Relaxed structures: Li3TeH

In Li3TeH, every Li atom was replaced by Na, K or Rb. Each began in the structure of Li3TeH, and the atoms and the lattice relaxed within its symmetry.

Li3TeH (Pm-3m), relaxed in r2SCAN (VASP):
{"group": "Pm-3m", "cell": {"a": 4.181}, "sites": [["H", "1b", 0.5, 0.5, 0.5], ["Li", "3c", 0, 0.5, 0.5], ["Te", "1a", 0, 0, 0]]}

Li3TeH (Pm-3m), relaxed in PBEsol (Quantum ESPRESSO):
{"group": "Pm-3m", "cell": {"a": 4.147}, "sites": [["H", "1b", 0.5, 0.5, 0.5], ["Li", "3c", 0, 0.5, 0.5], ["Te", "1a", 0, 0, 0]]}

Li3TeH (Pm-3m), relaxed in WC (SIESTA):
{"group": "Pm-3m", "cell": {"a": 4.187}, "sites": [["H", "1b", 0.5, 0.5, 0.5], ["Li", "3c", 0, 0.5, 0.5], ["Te", "1a", 0, 0, 0]]}

Na3TeH (Pm-3m), relaxed in r2SCAN (VASP):
{"group": "Pm-3m", "cell": {"a": 4.709}, "sites": [["H", "1b", 0.5, 0.5, 0.5], ["Na", "3c", 0, 0.5, 0.5], ["Te", "1a", 0, 0, 0]]}

Na3TeH (Pm-3m), relaxed in WC (SIESTA):
{"group": "Pm-3m", "cell": {"a": 4.723}, "sites": [["H", "1b", 0.5, 0.5, 0.5], ["Na", "3c", 0, 0.5, 0.5], ["Te", "1a", 0, 0, 0]]}

K3TeH (Pm-3m), relaxed in WC (SIESTA):
{"group": "Pm-3m", "cell": {"a": 5.28}, "sites": [["H", "1b", 0.5, 0.5, 0.5], ["K", "3c", 0, 0.5, 0.5], ["Te", "1a", 0, 0, 0]]}

Rb3TeH (Pm-3m), relaxed in r2SCAN (VASP):
{"group": "Pm-3m", "cell": {"a": 5.608}, "sites": [["H", "1b", 0.5, 0.5, 0.5], ["Rb", "3c", 0, 0.5, 0.5], ["Te", "1a", 0, 0, 0]]}

Rb3TeH (Pm-3m), relaxed in WC (SIESTA):
{"group": "Pm-3m", "cell": {"a": 5.512}, "sites": [["H", "1b", 0.5, 0.5, 0.5], ["Rb", "3c", 0, 0.5, 0.5], ["Te", "1a", 0, 0, 0]]}
